Relaxed structures: BaMnWO6

In BaMnWO6, every Ba atom was replaced by Ca, Sr or Pb. Each began in the structure of BaMnWO6, and the atoms and the lattice relaxed within its symmetry.

BaMnWO6 (P312), spin-polarized, relaxed in r2SCAN (VASP):
{"group": "P312", "cell": {"a": 5.123, "c": 5.73}, "sites": [["Ba", "1a", 0, 0, 0], ["Mn", "1d", "1/3", "2/3", 0.5], ["O", "6l", 0.0033, 0.3934, 0.6887], ["W", "1f", "2/3", "1/3", 0.5]]}

BaMnWO6 (P312), spin-polarized, relaxed in PBEsol (VASP):
{"group": "P312", "cell": {"a": 5.105, "c": 5.673}, "sites": [["Ba", "1a", 0, 0, 0], ["Mn", "1d", "1/3", "2/3", 0.5], ["O", "6l", 0.0041, 0.393, 0.6905], ["W", "1f", "2/3", "1/3", 0.5]]}

BaMnWO6 (P312), spin-polarized, relaxed in BEEF-vdW (VASP):
{"group": "P312", "cell": {"a": 5.188, "c": 5.776}, "sites": [["Ba", "1a", 0, 0, 0], ["Mn", "1d", "1/3", "2/3", 0.5], ["O", "6l", 0.0015, 0.3934, 0.6888], ["W", "1f", "2/3", "1/3", 0.5]]}

CaMnWO6 (P312), spin-polarized, relaxed in PBEsol (VASP):
{"group": "P312", "cell": {"a": 5.026, "c": 5.019}, "sites": [["Ca", "1a", 0, 0, 0], ["Mn", "1d", "1/3", "2/3", 0.5], ["O", "6l", 0.0046, 0.3748, 0.7109], ["W", "1f", "2/3", "1/3", 0.5]]}

CaMnWO6 (P312), spin-polarized, relaxed in BEEF-vdW (VASP):
{"group": "P312", "cell": {"a": 5.104, "c": 5.111}, "sites": [["Ca", "1a", 0, 0, 0], ["Mn", "1d", "1/3", "2/3", 0.5], ["O", "6l", 0.002, 0.3749, 0.709], ["W", "1f", "2/3", "1/3", 0.5]]}

SrMnWO6 (P312), spin-polarized, relaxed in r2SCAN (VASP):
{"group": "P312", "cell": {"a": 5.087, "c": 5.371}, "sites": [["Mn", "1d", "1/3", "2/3", 0.5], ["O", "6l", 0.0035, 0.3848, 0.6991], ["Sr", "1a", 0, 0, 0], ["W", "1f", "2/3", "1/3", 0.5]]}

SrMnWO6 (P312), spin-polarized, relaxed in BEEF-vdW (VASP):
{"group": "P312", "cell": {"a": 5.149, "c": 5.432}, "sites": [["Mn", "1d", "1/3", "2/3", 0.5], ["O", "6l", 0.0018, 0.3848, 0.6988], ["Sr", "1a", 0, 0, 0], ["W", "1f", "2/3", "1/3", 0.5]]}

PbMnWO6 (P312), spin-polarized, relaxed in PBEsol (VASP):
{"group": "P312", "cell": {"a": 5.085, "c": 5.308}, "sites": [["Mn", "1d", "1/3", "2/3", 0.5], ["O", "6l", 0.0046, 0.3858, 0.7012], ["Pb", "1a", 0, 0, 0], ["W", "1f", "2/3", "1/3", 0.5]]}

PbMnWO6 (P312), spin-polarized, relaxed in BEEF-vdW (VASP):
{"group": "P312", "cell": {"a": 5.165, "c": 5.443}, "sites": [["Mn", "1d", "1/3", "2/3", 0.5], ["O", "6l", 0.0021, 0.386, 0.6979], ["Pb", "1a", 0, 0, 0], ["W", "1f", "2/3", "1/3", 0.5]]}

PbMnWO6 (P312), held on the lattice of BaMnWO6, spin-polarized, relaxed in r2SCAN (VASP):
{"group": "P312", "cell": {"a": 5.123, "c": 5.73}, "sites": [["Mn", "1d", "1/3", "2/3", 0.5], ["O", "6l", 0.0027, 0.3838, 0.6875], ["Pb", "1a", 0, 0, 0], ["W", "1f", "2/3", "1/3", 0.5]]}

PbMnWO6 (P312), held on the lattice of BaMnWO6, spin-polarized, relaxed in PBEsol (VASP):
{"group": "P312", "cell": {"a": 5.105, "c": 5.673}, "sites": [["Mn", "1d", "1/3", "2/3", 0.5], ["O", "6l", 0.0037, 0.3834, 0.6892], ["Pb", "1a", 0, 0, 0], ["W", "1f", "2/3", "1/3", 0.5]]}

PbMnWO6 (P312), held on the lattice of BaMnWO6, spin-polarized, relaxed in BEEF-vdW (VASP):
{"group": "P312", "cell": {"a": 5.188, "c": 5.776}, "sites": [["Mn", "1d", "1/3", "2/3", 0.5], ["O", "6l", 0.0011, 0.3845, 0.6875], ["Pb", "1a", 0, 0, 0], ["W", "1f", "2/3", "1/3", 0.5]]}
